Relaxed structures from a DFT study of interstitial B in MoSe2 (P63/mmc)

They can include metastable forms and reference structures, such as a clean host or a free molecule. Learned potentials proposed many of the starting structures, and made any amorphous part.

A periodic cell (BMo18Se36, charge +3), relaxed in r2SCAN+rVV10:
55
Lattice="9.916 0 0 4.958 8.5875 0 0 0 13.0926" pbc="T T T"
B 3.312 1.913 0.704
Se 1.607 0.927 1.425
Se 5.016 0.914 1.413
Se 3.299 3.891 1.409
Se 8.265 0.963 1.546
Se 6.633 3.83 1.508
Se 9.893 3.833 1.507
Se 4.965 6.678 1.542
Se 8.264 6.653 1.505
Se 11.561 6.677 1.53
Mo 3.306 1.909 3.143
Mo 6.595 1.938 3.169
Mo 9.93 1.939 3.172
Mo 4.977 4.743 3.169
Mo 11.541 4.744 3.172
Mo 8.259 4.767 3.185
Mo 6.645 7.628 3.172
Mo 9.877 7.621 3.173
Mo 13.214 7.628 3.195
Se 1.679 0.969 4.819
Se 4.941 0.965 4.815
Se 8.265 0.974 4.837
Se 3.306 3.799 4.814
Se 4.976 6.671 4.838
Se 11.55 6.669 4.843
Se 6.603 3.813 4.858
Se 9.921 3.815 4.862
Se 8.263 6.683 4.864
Se 8.263 4.77 8.241
Se 13.218 7.629 8.239
Se 3.304 1.906 8.335
Se 6.59 1.895 8.255
Se 9.932 1.896 8.257
Se 4.937 4.76 8.255
Se 11.584 4.765 8.254
Se 9.918 7.647 8.255
Se 6.609 7.651 8.257
Mo 8.266 0.956 9.906
Mo 6.608 3.816 9.899
Mo 9.926 3.816 9.903
Mo 4.961 6.682 9.907
Mo 8.267 6.688 9.904
Mo 11.572 6.681 9.907
Mo 1.637 0.944 9.963
Mo 4.981 0.94 9.961
Mo 3.305 3.845 9.96
Se 8.262 4.768 11.549
Se 3.308 1.911 11.649
Se 6.64 1.917 11.57
Se 9.885 1.915 11.571
Se 4.981 4.79 11.571
Se 11.542 4.792 11.578
Se 6.603 7.6 11.574
Se 9.922 7.597 11.579
Se 13.22 7.631 11.563

A periodic cell (BMo18Se36, charge +1), relaxed in r2SCAN+rVV10:
55
Lattice="9.916 0 0 4.958 8.5875 0 0 0 13.0926" pbc="T T T"
Se 5.072 0.842 1.49
Se 8.223 0.924 1.578
Se 6.492 3.789 1.627
Se 9.706 3.892 1.563
Se 4.897 6.666 1.608
Se 8.183 6.722 1.617
Se 11.528 6.65 1.599
Se 1.622 1.023 1.679
Se 3.209 3.739 1.663
Mo 3.613 1.68 3.272
Mo 6.579 1.83 3.273
Mo 9.706 2.005 3.276
B 1.85 2.605 3.285
Mo 4.853 4.756 3.273
Mo 8.115 4.801 3.274
Mo 11.352 4.774 3.275
Mo 6.525 7.642 3.273
Mo 9.901 7.618 3.274
Mo 13.176 7.614 3.274
Se 1.622 1.02 4.87
Se 3.211 3.737 4.886
Se 6.493 3.788 4.92
Se 4.898 6.665 4.938
Se 8.183 6.722 4.93
Se 11.527 6.65 4.949
Se 8.221 0.922 4.97
Se 9.705 3.894 4.989
Se 5.072 0.842 5.055
Se 3.294 1.892 8.162
Se 6.598 1.896 8.164
Se 9.902 1.898 8.165
Se 4.938 4.755 8.16
Se 8.242 4.761 8.165
Se 11.552 4.754 8.164
Se 6.592 7.624 8.163
Se 9.901 7.614 8.167
Se 13.207 7.621 8.165
Mo 1.645 0.948 9.82
Mo 4.951 0.943 9.821
Mo 8.255 0.947 9.82
Mo 3.295 3.805 9.82
Mo 6.596 3.809 9.82
Mo 9.902 3.811 9.82
Mo 4.947 6.669 9.819
Mo 8.249 6.673 9.82
Mo 11.56 6.667 9.819
Se 3.293 1.891 11.478
Se 6.598 1.895 11.476
Se 9.902 1.897 11.474
Se 4.939 4.755 11.479
Se 8.243 4.76 11.475
Se 11.552 4.754 11.476
Se 6.592 7.624 11.476
Se 9.901 7.613 11.473
Se 13.207 7.619 11.473

A periodic cell (BMo18Se36, charge -1), relaxed in r2SCAN+rVV10:
55
Lattice="9.916 0 0 4.958 8.5875 0 0 0 13.0926" pbc="T T T"
Se 9.918 3.897 1.52
Se 8.332 6.642 1.517
Se 11.508 6.642 1.506
Se 4.965 0.942 1.621
Se 1.665 0.965 1.636
Se 8.274 0.963 1.649
Se 3.299 3.828 1.619
Se 6.627 3.827 1.608
Se 4.967 6.681 1.649
Mo 3.316 1.913 3.259
Mo 6.605 1.915 3.257
Mo 9.924 2.139 3.259
Mo 4.961 4.76 3.26
Mo 8.306 4.796 3.259
Mo 11.519 4.804 3.259
Mo 6.816 7.524 3.253
Mo 13.004 7.508 3.255
Mo 9.921 7.569 3.258
B 14.852 8.572 3.255
Se 4.966 0.942 4.896
Se 1.66 0.958 4.875
Se 8.276 0.959 4.864
Se 3.299 3.828 4.9
Se 6.627 3.826 4.91
Se 4.967 6.69 4.86
Se 9.918 3.896 4.998
Se 8.33 6.644 4.998
Se 11.51 6.645 5.008
Se 3.305 1.907 8.139
Se 6.609 1.907 8.14
Se 9.915 1.907 8.145
Se 4.956 4.77 8.14
Se 8.261 4.77 8.146
Se 11.569 4.771 8.144
Se 6.609 7.633 8.145
Se 9.916 7.634 8.147
Se 13.222 7.634 8.145
Mo 1.659 0.959 9.802
Mo 4.961 0.96 9.803
Mo 8.265 0.96 9.804
Mo 3.31 3.818 9.803
Mo 6.613 3.82 9.803
Mo 9.92 3.82 9.802
Mo 4.963 6.681 9.803
Mo 8.267 6.684 9.803
Mo 11.574 6.684 9.803
Se 3.304 1.908 11.466
Se 6.609 1.907 11.467
Se 9.916 1.907 11.461
Se 4.956 4.769 11.466
Se 8.261 4.77 11.46
Se 11.569 4.77 11.459
Se 6.609 7.633 11.46
Se 9.916 7.633 11.462
Se 13.222 7.633 11.461

A periodic cell (BMo18Se36, atomic moments summing to 0.9 μB), relaxed in r2SCAN+rVV10:
55
Lattice="9.916 0 0 4.958 8.5875 0 0 0 13.0926" pbc="T T T"
Se 5.027 0.861 1.507
Se 8.181 0.908 1.552
Se 6.518 3.786 1.632
Se 9.77 3.857 1.611
Se 4.898 6.668 1.623
Se 8.198 6.701 1.619
Se 11.524 6.689 1.567
Se 1.609 0.998 1.675
Se 3.223 3.764 1.659
Mo 3.55 1.714 3.273
Mo 6.565 1.824 3.273
Mo 9.671 1.871 3.275
B 1.75 2.682 3.281
Mo 4.873 4.753 3.274
Mo 8.142 4.786 3.273
Mo 11.445 4.876 3.275
Mo 6.539 7.633 3.275
Mo 9.904 7.624 3.274
Mo 13.147 7.627 3.274
Se 1.611 0.997 4.873
Se 3.224 3.762 4.889
Se 6.519 3.785 4.915
Se 9.769 3.857 4.938
Se 4.897 6.667 4.925
Se 8.199 6.7 4.928
Se 5.027 0.861 5.039
Se 8.18 0.907 4.996
Se 11.524 6.69 4.981
Se 3.294 1.892 8.162
Se 6.598 1.895 8.163
Se 9.903 1.896 8.164
Se 4.942 4.755 8.159
Se 8.247 4.757 8.162
Se 11.554 4.753 8.163
Se 6.595 7.621 8.162
Se 9.902 7.614 8.166
Se 13.209 7.619 8.164
Mo 1.645 0.945 9.82
Mo 4.951 0.942 9.82
Mo 8.256 0.945 9.82
Mo 3.297 3.805 9.82
Mo 6.599 3.808 9.82
Mo 9.905 3.809 9.82
Mo 4.95 6.667 9.82
Mo 8.252 6.669 9.82
Mo 11.561 6.666 9.82
Se 3.293 1.892 11.479
Se 6.599 1.894 11.478
Se 9.904 1.895 11.476
Se 4.942 4.755 11.481
Se 8.247 4.757 11.479
Se 11.554 4.753 11.477
Se 6.595 7.621 11.477
Se 9.902 7.613 11.474
Se 13.21 7.617 11.474

A periodic cell (BMo18Se36, charge +2, atomic moments summing to 0.8 μB), relaxed in r2SCAN+rVV10:
55
Lattice="9.916 0 0 4.958 8.5875 0 0 0 13.0926" pbc="T T T"
B 3.314 1.916 1.015
Se 1.604 0.926 1.504
Se 5.017 0.917 1.492
Se 3.303 3.891 1.489
Se 8.266 0.967 1.605
Se 6.633 3.831 1.569
Se 9.894 3.831 1.564
Se 4.97 6.678 1.602
Se 8.264 6.656 1.562
Se 11.557 6.675 1.589
Mo 6.597 1.938 3.239
Mo 9.925 1.942 3.242
Mo 4.979 4.743 3.238
Mo 11.536 4.743 3.241
Mo 8.259 4.768 3.245
Mo 6.646 7.622 3.243
Mo 9.875 7.618 3.243
Mo 13.212 7.626 3.245
Mo 3.307 1.911 3.271
Se 1.661 0.959 4.906
Se 4.959 0.955 4.906
Se 8.265 0.965 4.894
Se 3.307 3.82 4.904
Se 6.607 3.816 4.918
Se 9.917 3.818 4.924
Se 4.97 6.675 4.895
Se 8.265 6.678 4.927
Se 11.553 6.671 4.901
Se 3.304 1.906 8.201
Se 6.605 1.903 8.18
Se 9.918 1.903 8.184
Se 4.952 4.767 8.18
Se 8.263 4.77 8.182
Se 11.57 4.77 8.182
Se 6.608 7.635 8.183
Se 9.916 7.633 8.183
Se 13.218 7.629 8.181
Mo 8.267 0.957 9.838
Mo 3.308 3.833 9.849
Mo 6.611 3.818 9.836
Mo 9.924 3.817 9.837
Mo 4.962 6.681 9.838
Mo 8.267 6.687 9.838
Mo 11.572 6.682 9.839
Mo 4.972 0.949 9.85
Mo 1.648 0.951 9.851
Se 3.306 1.908 11.485
Se 6.621 1.909 11.497
Se 9.903 1.908 11.496
Se 4.965 4.776 11.498
Se 8.263 4.769 11.486
Se 11.557 4.777 11.499
Se 6.605 7.619 11.496
Se 9.917 7.617 11.499
Se 13.22 7.63 11.492

A periodic cell (BMo18Se36, charge +2, atomic moments summing to 0.9 μB), relaxed in r2SCAN+rVV10:
55
Lattice="9.916 0 0 4.958 8.5875 0 0 0 13.0926" pbc="T T T"
Se 1.631 0.95 1.611
Se 4.938 0.95 1.61
Se 8.242 0.949 1.611
Se 3.285 3.812 1.611
Se 6.59 3.81 1.61
Se 9.897 3.813 1.607
Se 4.936 6.675 1.611
Se 8.245 6.676 1.608
Se 11.548 6.674 1.608
Mo 3.28 1.897 3.266
Mo 6.584 1.896 3.266
Mo 9.888 1.899 3.265
Mo 4.932 4.76 3.264
Mo 8.238 4.761 3.264
Mo 11.542 4.763 3.267
Mo 6.585 7.622 3.265
Mo 9.892 7.623 3.267
Mo 13.193 7.623 3.266
Se 1.631 0.949 4.918
Se 4.939 0.949 4.921
Se 8.242 0.949 4.92
Se 3.287 3.811 4.917
Se 6.59 3.811 4.915
Se 9.895 3.812 4.92
Se 4.937 6.672 4.917
Se 8.245 6.675 4.92
Se 11.548 6.675 4.924
Se 4.869 4.727 7.979
Se 8.246 4.752 7.997
Se 6.547 7.694 7.981
Se 6.552 1.883 8.134
Se 9.851 1.911 8.146
Se 9.87 7.641 8.143
Se 13.14 7.643 8.14
Se 3.236 1.904 8.155
Se 11.499 4.765 8.161
B 6.538 5.742 8.462
Mo 1.585 0.959 9.823
Mo 4.903 0.961 9.813
Mo 8.208 0.962 9.81
Mo 3.254 3.824 9.807
Mo 6.548 3.781 9.795
Mo 9.854 3.812 9.824
Mo 4.867 6.689 9.792
Mo 8.226 6.7 9.796
Mo 11.513 6.681 9.814
Se 3.233 1.913 11.475
Se 6.548 1.895 11.486
Se 9.859 1.908 11.486
Se 4.904 4.772 11.468
Se 8.19 4.771 11.467
Se 11.509 4.758 11.475
Se 6.536 7.626 11.46
Se 9.863 7.637 11.483
Se 13.147 7.639 11.483

A periodic cell (BMo18Se36, atomic moments summing to 0.9 μB), relaxed in r2SCAN+rVV10:
55
Lattice="9.916 0 0 4.958 8.5875 0 0 0 13.0926" pbc="T T T"
Se 1.672 0.951 1.632
Se 4.978 0.951 1.634
Se 8.288 0.951 1.631
Se 3.323 3.813 1.636
Se 6.637 3.813 1.638
Se 9.938 3.818 1.631
Se 4.981 6.672 1.632
Se 8.286 6.678 1.63
Se 11.591 6.678 1.63
Mo 3.321 1.9 3.289
Mo 6.632 1.899 3.288
Mo 9.934 1.904 3.289
Mo 4.976 4.761 3.29
Mo 8.284 4.767 3.291
Mo 11.586 4.767 3.29
Mo 6.629 7.625 3.289
Mo 9.935 7.626 3.29
Mo 13.241 7.626 3.288
Se 1.671 0.949 4.946
Se 8.288 0.949 4.946
Se 4.98 0.951 4.943
Se 3.324 3.811 4.945
Se 6.636 3.81 4.943
Se 9.939 3.816 4.949
Se 4.981 6.674 4.946
Se 8.284 6.679 4.95
Se 11.593 6.678 4.949
Se 3.368 1.899 8.119
Se 6.636 1.9 8.13
Se 5.007 4.63 8.068
Se 9.954 1.992 8.175
Se 8.283 4.789 8.176
Se 11.639 4.791 8.185
Se 6.604 7.639 8.223
Se 9.962 7.631 8.177
Se 13.322 7.638 8.228
Mo 4.999 0.967 9.831
Mo 1.788 1.082 9.848
Mo 3.393 3.768 9.83
Mo 6.627 3.777 9.832
Mo 9.962 3.882 9.832
Mo 5.011 6.328 9.838
Mo 8.302 6.695 9.826
Mo 11.629 6.698 9.83
Mo 8.228 1.073 9.855
B 5.006 8.352 10.096
Se 3.382 1.907 11.548
Se 6.616 1.909 11.544
Se 9.957 2.031 11.511
Se 8.281 4.794 11.484
Se 11.642 4.79 11.475
Se 6.611 7.635 11.458
Se 9.957 7.632 11.479
Se 13.312 7.625 11.473
Se 5.005 4.612 11.59

A periodic cell (BMo38Se76, charge +3), relaxed in r2SCAN+rVV10:
115
Lattice="-11.5687 -8.5875 0 -13.2214 5.725 0 -6.6107 0 -13.0926" pbc="T T T"
B -28.097 -0.954 -12.366
Se -16.583 -7.664 -11.659
Se -14.872 -4.706 -11.661
Se -26.388 -1.937 -11.662
Se -24.788 -4.798 -11.498
Se -21.513 -4.761 -11.488
Se -18.236 -4.738 -11.541
Se -23.118 -1.898 -11.5
Se -19.842 -1.895 -11.488
Se -16.543 -1.895 -11.498
Se -13.195 -1.889 -11.496
Se -9.894 -1.888 -11.487
Se -18.185 0.939 -11.488
Se -14.869 0.929 -11.489
Se -24.732 0.988 -11.542
Se -21.467 0.958 -11.488
Se -11.569 0.956 -11.484
Se -8.292 0.971 -11.498
Se -19.833 3.797 -11.498
Se -16.524 3.754 -11.543
Mo -14.875 -6.677 -9.921
Mo -18.17 -6.637 -9.888
Mo -26.483 -3.826 -9.889
Mo -16.556 -3.848 -9.888
Mo -13.19 -3.847 -9.889
Mo -24.803 -0.912 -9.889
Mo -18.135 4.763 -9.888
Mo -23.165 -3.801 -9.834
Mo -19.848 -3.808 -9.837
Mo -18.187 -0.96 -9.824
Mo -14.873 -0.982 -9.834
Mo -21.489 -0.944 -9.826
Mo -11.553 -0.949 -9.825
Mo -8.238 -0.936 -9.835
Mo -23.123 1.917 -9.838
Mo -19.821 1.907 -9.824
Mo -16.525 1.895 -9.838
Mo -13.227 1.896 -9.825
Mo -9.928 1.922 -9.824
Se -16.499 -7.615 -8.253
Se -14.872 -4.799 -8.254
Se -26.47 -1.891 -8.256
Se -21.507 -4.752 -8.167
Se -18.176 -4.772 -8.193
Se -11.571 -4.772 -8.193
Se -16.53 -1.952 -8.187
Se -23.175 -1.882 -8.186
Se -19.842 -1.907 -8.161
Se -13.21 -1.948 -8.19
Se -9.892 -1.896 -8.171
Se -14.877 0.93 -8.169
Se -21.479 0.963 -8.161
Se -18.171 0.95 -8.159
Se -11.57 0.956 -8.157
Se -8.236 0.986 -8.189
Se -19.79 3.839 -8.187
Se -16.522 3.824 -8.193
Se -13.262 3.829 -8.188
Se -18.178 -6.667 -4.92
Se -14.865 -6.68 -4.921
Se -11.54 -6.69 -4.863
Se -23.135 -3.782 -4.868
Se -19.831 -3.782 -4.863
Se -16.523 -3.815 -4.909
Se -13.2 -3.828 -4.91
Se -9.888 -3.831 -4.864
Se -18.205 -0.966 -4.864
Se -14.875 -0.961 -4.922
Se -11.558 -0.952 -4.921
Se -8.261 -0.952 -4.91
Se -4.963 -0.958 -4.919
Se -19.857 1.892 -4.863
Se -16.543 1.901 -4.91
Se -13.224 1.919 -4.923
Se -9.913 1.933 -4.912
Se -14.87 4.776 -4.911
Se -21.484 -0.954 -4.762
Mo -14.866 -4.774 -3.256
Mo -13.213 -1.906 -3.264
Mo -14.872 0.952 -3.265
Mo -11.569 0.961 -3.265
Mo -8.259 0.964 -3.258
Mo -4.955 0.958 -3.265
Mo -16.528 3.818 -3.257
Mo -13.228 -7.633 -3.24
Mo -21.483 -4.763 -3.225
Mo -18.168 -4.773 -3.241
Mo -11.561 -4.77 -3.223
Mo -16.513 -1.91 -3.242
Mo -9.915 -1.895 -3.242
Mo -6.607 -1.897 -3.24
Mo -18.179 0.955 -3.223
Mo -13.226 3.814 -3.243
Mo -8.261 -4.741 -3.144
Mo -23.161 -1.921 -3.145
Mo -19.804 -1.919 -3.144
Se -14.888 -6.677 -1.596
Se -19.81 -3.872 -1.551
Se -16.508 -3.823 -1.59
Se -13.229 -3.804 -1.592
Se -14.854 -0.95 -1.602
Se -11.577 -0.936 -1.6
Se -8.262 -0.933 -1.589
Se -4.947 -0.938 -1.597
Se -16.507 1.915 -1.594
Se -13.226 1.896 -1.602
Se -9.918 1.897 -1.594
Se -6.602 1.898 -1.598
Se -14.886 4.763 -1.589
Se -11.626 -6.667 -1.549
Se -23.157 -3.871 -1.55
Se -9.95 -3.766 -1.549
Se -6.571 -3.769 -1.55
Se -18.116 -0.943 -1.55
Se -21.485 -0.955 -1.449

A periodic cell (BMo38Se76, charge +1), relaxed in r2SCAN+rVV10:
115
Lattice="-11.5687 -8.5875 0 -13.2214 5.725 0 -6.6107 0 -13.0926" pbc="T T T"
Se -26.315 -2.006 -11.59
Se -24.828 -4.817 -11.484
Se -21.589 -4.767 -11.488
Se -18.379 -4.686 -11.532
Se -23.144 -1.906 -11.484
Se -19.912 -1.854 -11.485
Se -16.622 -1.887 -11.497
Se -13.308 -1.926 -11.48
Se -9.985 -1.895 -11.472
Se -24.849 0.947 -11.472
Se -14.955 0.942 -11.475
Se -11.653 0.934 -11.488
Se -21.547 0.993 -11.484
Se -18.254 0.991 -11.479
Se -8.377 0.974 -11.505
Se -16.577 3.836 -11.473
Se -19.891 3.865 -11.483
Se -16.558 -7.558 -11.42
Se -14.961 -4.817 -11.433
Mo -14.562 -6.879 -9.82
Mo -18.397 -6.559 -9.82
B -16.322 -5.959 -9.809
Mo -26.441 -3.835 -9.82
Mo -23.2 -3.82 -9.819
Mo -19.967 -3.768 -9.819
Mo -16.75 -3.769 -9.819
Mo -13.291 -3.829 -9.82
Mo -24.79 -0.992 -9.82
Mo -14.965 -0.973 -9.818
Mo -11.654 -0.96 -9.819
Mo -21.534 -0.913 -9.818
Mo -18.257 -0.917 -9.819
Mo -8.327 -0.912 -9.82
Mo -23.201 1.919 -9.819
Mo -16.594 1.925 -9.819
Mo -13.288 1.877 -9.819
Mo -10.019 1.91 -9.82
Mo -19.905 1.955 -9.819
Mo -18.233 4.794 -9.82
Se -16.558 -7.559 -8.218
Se -21.589 -4.767 -8.15
Se -14.962 -4.816 -8.207
Se -11.628 -4.778 -8.167
Se -23.145 -1.906 -8.153
Se -19.911 -1.855 -8.152
Se -13.308 -1.927 -8.158
Se -9.984 -1.895 -8.167
Se -6.668 -1.859 -8.157
Se -14.955 0.943 -8.162
Se -11.651 0.935 -8.151
Se -21.548 0.994 -8.153
Se -18.255 0.993 -8.159
Se -16.577 3.836 -8.166
Se -13.26 3.77 -8.155
Se -18.379 -4.685 -8.107
Se -26.316 -2.006 -8.051
Se -16.623 -1.887 -8.141
Se -8.376 0.974 -8.136
Se -18.177 -6.68 -4.934
Se -14.87 -6.684 -4.933
Se -11.562 -6.678 -4.925
Se -23.139 -3.815 -4.927
Se -19.838 -3.814 -4.929
Se -16.525 -3.818 -4.938
Se -13.221 -3.82 -4.935
Se -9.917 -3.816 -4.93
Se -21.485 -0.954 -4.928
Se -18.179 -0.952 -4.934
Se -14.871 -0.95 -4.936
Se -11.567 -0.954 -4.932
Se -8.264 -0.955 -4.931
Se -4.958 -0.953 -4.934
Se -19.833 1.907 -4.931
Se -16.526 1.911 -4.932
Se -13.22 1.912 -4.928
Se -9.917 1.909 -4.931
Se -14.872 4.768 -4.924
Mo -13.219 -7.634 -3.27
Mo -21.486 -4.771 -3.271
Mo -18.178 -4.77 -3.278
Mo -14.875 -4.772 -3.278
Mo -11.569 -4.769 -3.271
Mo -8.263 -4.77 -3.271
Mo -23.133 -1.907 -3.267
Mo -19.829 -1.907 -3.271
Mo -16.523 -1.908 -3.279
Mo -13.221 -1.908 -3.277
Mo -9.916 -1.908 -3.271
Mo -6.61 -1.908 -3.273
Mo -18.178 0.955 -3.274
Mo -14.873 0.956 -3.273
Mo -11.568 0.955 -3.272
Mo -8.262 0.955 -3.275
Mo -4.957 0.954 -3.274
Mo -16.527 3.817 -3.271
Mo -13.219 3.818 -3.266
Se -14.875 -6.678 -1.617
Se -11.567 -6.678 -1.611
Se -23.134 -3.813 -1.607
Se -19.83 -3.821 -1.618
Se -16.526 -3.816 -1.62
Se -13.227 -3.815 -1.619
Se -9.916 -3.816 -1.612
Se -6.611 -3.818 -1.613
Se -21.478 -0.953 -1.61
Se -18.171 -0.954 -1.619
Se -14.873 -0.954 -1.618
Se -11.571 -0.954 -1.615
Se -8.263 -0.953 -1.615
Se -4.96 -0.954 -1.614
Se -16.527 1.908 -1.613
Se -13.221 1.909 -1.611
Se -9.915 1.907 -1.613
Se -6.61 1.91 -1.618
Se -14.876 4.771 -1.61

A periodic cell (BMo38Se76, charge -1), relaxed in r2SCAN+rVV10:
115
Lattice="-11.5687 -8.5875 0 -13.2214 5.725 0 -6.6107 0 -13.0926" pbc="T T T"
Se -18.177 -4.661 -11.553
Se -10.014 -1.968 -11.557
Se -16.427 3.769 -11.554
Se -24.748 -4.78 -11.475
Se -21.459 -4.76 -11.474
Se -14.889 -4.766 -11.476
Se -26.438 -1.927 -11.475
Se -23.131 -1.907 -11.483
Se -19.835 -1.868 -11.473
Se -16.525 -1.879 -11.481
Se -13.241 -1.92 -11.481
Se -24.817 0.928 -11.476
Se -14.846 0.945 -11.48
Se -11.555 0.939 -11.475
Se -21.498 0.969 -11.474
Se -18.165 0.975 -11.475
Se -16.512 -7.624 -11.442
Se -8.259 0.954 -11.435
Se -19.832 3.82 -11.436
Mo -14.855 -6.672 -9.819
Mo -18.174 -6.438 -9.819
Mo -26.415 -3.85 -9.819
Mo -23.11 -3.808 -9.818
Mo -19.805 -3.777 -9.818
Mo -16.546 -3.782 -9.819
Mo -13.24 -3.823 -9.819
Mo -8.483 -1.081 -9.819
Mo -24.789 -0.976 -9.819
Mo -14.871 -0.952 -9.819
Mo -11.583 -0.99 -9.819
Mo -21.497 -0.937 -9.818
Mo -18.172 -0.928 -9.818
B -6.627 -0.01 -9.818
Mo -23.181 1.908 -9.819
Mo -19.831 1.902 -9.819
Mo -16.483 1.918 -9.819
Mo -13.198 1.897 -9.819
Mo -9.918 1.918 -9.819
Mo -17.967 4.656 -9.82
Se -16.513 -7.627 -8.197
Se -21.46 -4.761 -8.163
Se -14.889 -4.766 -8.162
Se -11.595 -4.796 -8.163
Se -26.438 -1.926 -8.163
Se -23.132 -1.906 -8.154
Se -19.836 -1.869 -8.162
Se -16.525 -1.879 -8.158
Se -13.241 -1.92 -8.157
Se -14.847 0.945 -8.158
Se -11.554 0.939 -8.163
Se -21.499 0.97 -8.164
Se -18.165 0.976 -8.162
Se -8.259 0.954 -8.202
Se -19.832 3.822 -8.204
Se -13.18 3.808 -8.162
Se -18.175 -4.661 -8.084
Se -10.014 -1.968 -8.081
Se -16.428 3.769 -8.085
Se -18.178 -6.677 -4.936
Se -14.873 -6.68 -4.935
Se -11.567 -6.68 -4.929
Se -23.137 -3.816 -4.93
Se -19.835 -3.814 -4.931
Se -16.523 -3.813 -4.932
Se -13.221 -3.818 -4.932
Se -9.917 -3.82 -4.932
Se -21.486 -0.955 -4.931
Se -18.178 -0.954 -4.933
Se -14.872 -0.952 -4.931
Se -11.572 -0.953 -4.931
Se -8.263 -0.954 -4.938
Se -4.958 -0.954 -4.937
Se -19.832 1.906 -4.938
Se -16.525 1.907 -4.931
Se -13.22 1.911 -4.931
Se -9.916 1.909 -4.936
Se -14.871 4.773 -4.928
Mo -13.222 -7.632 -3.27
Mo -21.484 -4.771 -3.271
Mo -18.178 -4.769 -3.276
Mo -14.874 -4.772 -3.273
Mo -11.569 -4.771 -3.269
Mo -8.262 -4.771 -3.273
Mo -23.136 -1.908 -3.27
Mo -19.831 -1.907 -3.272
Mo -16.525 -1.907 -3.271
Mo -13.222 -1.908 -3.272
Mo -9.916 -1.907 -3.277
Mo -6.611 -1.91 -3.278
Mo -18.18 0.954 -3.274
Mo -14.871 0.955 -3.27
Mo -11.568 0.956 -3.272
Mo -8.261 0.955 -3.277
Mo -4.957 0.955 -3.276
Mo -16.527 3.817 -3.273
Mo -13.22 3.818 -3.269
Se -14.876 -6.68 -1.611
Se -11.568 -6.68 -1.61
Se -23.135 -3.816 -1.61
Se -19.829 -3.816 -1.615
Se -16.525 -3.816 -1.613
Se -13.224 -3.817 -1.613
Se -9.914 -3.813 -1.615
Se -6.611 -3.816 -1.615
Se -21.483 -0.953 -1.609
Se -18.178 -0.954 -1.613
Se -14.872 -0.953 -1.61
Se -11.568 -0.953 -1.614
Se -8.263 -0.954 -1.618
Se -4.963 -0.953 -1.618
Se -16.528 1.907 -1.614
Se -13.219 1.911 -1.608
Se -9.913 1.904 -1.615
Se -6.61 1.91 -1.616
Se -14.876 4.771 -1.61

A periodic cell (BMo38Se76, atomic moments summing to 0.9 μB), relaxed in r2SCAN+rVV10:
115
Lattice="-11.5687 -8.5875 0 -13.2214 5.725 0 -6.6107 0 -13.0926" pbc="T T T"
Se -26.328 -1.999 -11.578
Se -24.807 -4.811 -11.481
Se -21.546 -4.789 -11.482
Se -18.305 -4.731 -11.489
Se -23.128 -1.922 -11.479
Se -19.871 -1.884 -11.48
Se -16.585 -1.857 -11.525
Se -13.286 -1.928 -11.479
Se -9.974 -1.927 -11.474
Se -24.833 0.929 -11.471
Se -11.634 0.925 -11.486
Se -8.382 0.924 -11.534
Se -21.525 0.966 -11.485
Se -18.228 0.983 -11.477
Se -14.926 0.952 -11.477
Se -19.878 3.84 -11.479
Se -16.558 3.831 -11.473
Se -16.552 -7.589 -11.426
Se -14.928 -4.807 -11.438
Mo -14.6 -6.858 -9.82
Mo -18.413 -6.706 -9.82
B -16.403 -5.896 -9.813
Mo -26.429 -3.832 -9.819
Mo -23.169 -3.837 -9.819
Mo -19.924 -3.792 -9.82
Mo -13.266 -3.83 -9.82
Mo -16.637 -3.686 -9.819
Mo -24.785 -1.005 -9.819
Mo -14.94 -0.959 -9.819
Mo -11.634 -0.973 -9.82
Mo -21.505 -0.938 -9.819
Mo -18.215 -0.927 -9.819
Mo -8.327 -0.944 -9.82
Mo -23.183 1.89 -9.82
Mo -19.886 1.931 -9.821
Mo -16.568 1.923 -9.819
Mo -13.264 1.882 -9.819
Mo -9.988 1.879 -9.82
Mo -18.22 4.778 -9.821
Se -16.551 -7.59 -8.214
Se -21.545 -4.789 -8.157
Se -14.929 -4.807 -8.202
Se -11.611 -4.795 -8.167
Se -18.305 -4.731 -8.15
Se -23.129 -1.922 -8.159
Se -19.87 -1.884 -8.158
Se -13.284 -1.928 -8.16
Se -9.973 -1.927 -8.168
Se -11.633 0.925 -8.155
Se -21.525 0.966 -8.156
Se -18.23 0.983 -8.162
Se -14.926 0.952 -8.161
Se -19.877 3.839 -8.162
Se -16.559 3.832 -8.165
Se -13.238 3.776 -8.156
Se -26.328 -1.997 -8.061
Se -16.584 -1.856 -8.114
Se -8.382 0.923 -8.106
Se -18.177 -6.679 -4.935
Se -14.872 -6.682 -4.934
Se -11.564 -6.678 -4.927
Se -23.138 -3.815 -4.93
Se -19.835 -3.814 -4.933
Se -16.525 -3.817 -4.937
Se -13.221 -3.819 -4.935
Se -9.917 -3.816 -4.931
Se -21.485 -0.954 -4.929
Se -18.18 -0.952 -4.933
Se -14.87 -0.951 -4.934
Se -11.568 -0.955 -4.931
Se -8.264 -0.956 -4.931
Se -4.96 -0.953 -4.936
Se -19.833 1.907 -4.932
Se -16.526 1.91 -4.932
Se -13.221 1.911 -4.929
Se -9.918 1.909 -4.932
Se -14.873 4.768 -4.927
Mo -13.22 -7.633 -3.272
Mo -21.485 -4.77 -3.272
Mo -18.178 -4.77 -3.278
Mo -14.874 -4.771 -3.277
Mo -11.569 -4.77 -3.271
Mo -8.263 -4.77 -3.271
Mo -23.135 -1.907 -3.269
Mo -19.83 -1.908 -3.272
Mo -16.524 -1.908 -3.278
Mo -13.221 -1.908 -3.275
Mo -9.916 -1.908 -3.271
Mo -6.61 -1.908 -3.274
Mo -18.178 0.955 -3.273
Mo -14.873 0.956 -3.272
Mo -11.568 0.955 -3.272
Mo -8.263 0.955 -3.276
Mo -4.958 0.954 -3.275
Mo -16.528 3.817 -3.273
Mo -13.219 3.818 -3.268
Se -14.876 -6.678 -1.617
Se -11.567 -6.679 -1.611
Se -23.134 -3.814 -1.609
Se -19.83 -3.82 -1.618
Se -16.526 -3.815 -1.618
Se -13.225 -3.817 -1.615
Se -9.917 -3.817 -1.611
Se -6.611 -3.817 -1.612
Se -21.48 -0.954 -1.611
Se -18.173 -0.954 -1.617
Se -14.873 -0.954 -1.616
Se -11.571 -0.953 -1.614
Se -8.262 -0.952 -1.615
Se -4.96 -0.954 -1.614
Se -16.527 1.909 -1.613
Se -13.221 1.91 -1.611
Se -9.915 1.908 -1.613
Se -6.61 1.91 -1.617
Se -14.876 4.77 -1.612
